SbGaO3 (R3m)

This crystal was derived from BiAlO3 (R3c) by replacing Bi by Sb, then replacing Al by Ga.

How was it computed?
Structure relaxed by HSE06 in the program VASP. Also run on that structure: RPA@r2SCAN (VASP). Relaxed separately: r2SCAN (VASP).

Computing times, on virtual CPUs of a shared Intel Xeon server
Method | k-points | One run
HSE06 (VASP) | 4×4×4 | 12 min on 2 CPUs
r2SCAN (VASP) | 10×10×10 | 2.4 min on 1 CPU
MS2 (VASP) | 10×10×10 | 3.1 min on 1 CPU
DD-r2SCANH (VASP) | 6×6×6 | 3.6 min on 16 CPUs
RPA@r2SCAN (VASP) | n/a | 18 min on 16 CPUs
HSE06+BSE (VASP) | 7×7×7 | 6.8 min on 16 CPUs
One run is the wall time to compute the 5-atom cell from scratch, at fixed geometry with those k-points, plus any analysis of its bands, orbitals and charges, which differs between methods. One run of DD-r2SCANH (VASP) leaves out the run for its permittivity. Semilocal runs correct the energies, forces and stresses of HSE06 (VASP) for a coarse k-mesh, and a single run's time leaves them out. The time of a method with +BSE in its name includes its semilocal bands and screening, but not the run whose gap it borrows. The RPA's time for a cell covers about twenty starts of its program, on the primitive cell and several k-meshes, which count as one run.

A machine-learned potential finds that this structure, once disturbed, distorts and gains at least 51 meV per atom. Spin-orbit coupling is left out of the properties listed below, though the crystal holds Sb. The RPA's numerical error is about 5 meV per atom in a crystal with a clear gap and 15 in one without (40 in a magnetic metal), or at times three times that, so it doesn't resolve smaller differences. The HSE06 k-mesh is coarse, which can put its gap about 0.05 eV off.

Where are the atoms?
The crystal is trigonal (R3m). Its primitive cell in JSON:
{"lattice_angstrom": [[0.0, 3.2143, 2.368], [-2.7837, -1.6072, 2.368], [2.7837, -1.6072, 2.368]], "species": ["O", "O", "O", "Ga", "Sb"], "fractional": [[0.6123, 0.0778, 0.6123], [0.0778, 0.6123, 0.6123], [0.6123, 0.6123, 0.0778], [0.5464, 0.5464, 0.5464], [0.9584, 0.9584, 0.9584]]}

What does the calculation predict?
Property | Method and value
Band gap (eV) | HSE06 gives 3.98, r2SCAN gives 3.24
Formation energy (eV/atom) | HSE06 gives −1.542, r2SCAN gives −1.686, RPA@r2SCAN gives −1.680
Volume per atom (Å³) | HSE06 gives 12.71, r2SCAN gives 12.65
Harmonic-mean electron mass (m_e) | r2SCAN gives 0.355

In HSE06 the gap is indirect; the conduction edge is mainly Ga s. Excitons were added by the Bethe-Salpeter equation (HSE06+BSE, in VASP), on PBEsol bands moved rigidly to the gap of HSE06. The equation's k-mesh and limited bands can put its refractive index 5% off, or 10% near the absorption edge. HSE06's gap is often 1 to 3 eV too narrow in a wide-gap crystal, and about 1 eV in a thin film, which puts the excitons too low by as much, and an index up to 15% too high. In HSE06+BSE, the mean refractive index at 589 nm is 2.31.

What is known of its stability?
At 0 K, the machine-learned potential MACE-MPA-0 finds it unstable against strain.